Relaxed structures: Hf2ZrTiO8

In Hf2ZrTiO8, one Ti atom in 4 was replaced by Si or Cu. All runs used one cell of 48 atoms, in which the atoms and the lattice relaxed.

Hf2ZrTiO8 (I-4), relaxed in PBE (VASP):
{"group": "I-4", "cell": {"a": 5.048, "c": 10.488}, "sites": [["Hf", "2b", 0, 0, 0.5], ["Hf", "2c", 0, 0.5, 0.25], ["O", "8g", 0.2051, 0.2078, 0.3423], ["O", "8g", 0.2237, 0.2252, 0.0906], ["Ti", "2a", 0, 0, 0], ["Zr", "2d", 0, 0.5, 0.75]]}

Si substituting for Ti in Hf2ZrTiO8 (I-4), 1 in 4, relaxed in PBE (VASP):
{"group": "I-4", "cell": {"a": 7.116, "c": 20.962}, "sites": [["Hf", "4e", 0, 0, 0.2499], ["Hf", "4f", 0, 0.5, 0.502], ["Hf", "8g", 0.2494, 0.2501, 0.6244], ["O", "8g", 0, 0.2745, 0.795], ["O", "8g", 0.0003, 0.7248, 0.2955], ["O", "8g", 0.0009, 0.6949, 0.9192], ["O", "8g", 0.001, 0.203, 0.0418], ["O", "8g", 0.0014, 0.6977, 0.4223], ["O", "8g", 0.0015, 0.2062, 0.671], ["O", "8g", 0.0016, 0.2216, 0.546], ["O", "8g", 0.0018, 0.2075, 0.1705], ["Si", "2a", 0, 0, 0], ["Ti", "2b", 0, 0, 0.5], ["Ti", "2c", 0, 0.5, 0.25], ["Ti", "2d", 0, 0.5, 0.75], ["Zr", "8g", 0.2496, 0.2498, 0.8753]]}

Cu substituting for Ti in Hf2ZrTiO8 (I-4), 1 in 4, spin-polarized, relaxed in PBE (VASP):
{"group": "I-4", "cell": {"a": 7.141, "c": 20.992}, "sites": [["Cu", "2a", 0, 0, 0], ["Hf", "4e", 0, 0, 0.2504], ["Hf", "4f", 0, 0.5, 0.5017], ["Hf", "8g", 0.2493, 0.7505, 0.8753], ["O", "8g", 0.0002, 0.2758, 0.2954], ["O", "8g", 0.0004, 0.2752, 0.795], ["O", "8g", 0.0007, 0.7008, 0.9197], ["O", "8g", 0.0009, 0.7043, 0.4216], ["O", "8g", 0.0018, 0.2229, 0.5457], ["O", "8g", 0.0019, 0.2061, 0.6711], ["O", "8g", 0.0019, 0.2065, 0.1714], ["O", "8g", 0.0031, 0.2274, 0.0463], ["Ti", "2b", 0, 0, 0.5], ["Ti", "2c", 0, 0.5, 0.25], ["Ti", "2d", 0, 0.5, 0.75], ["Zr", "8g", 0.2491, 0.2496, 0.8747]]}
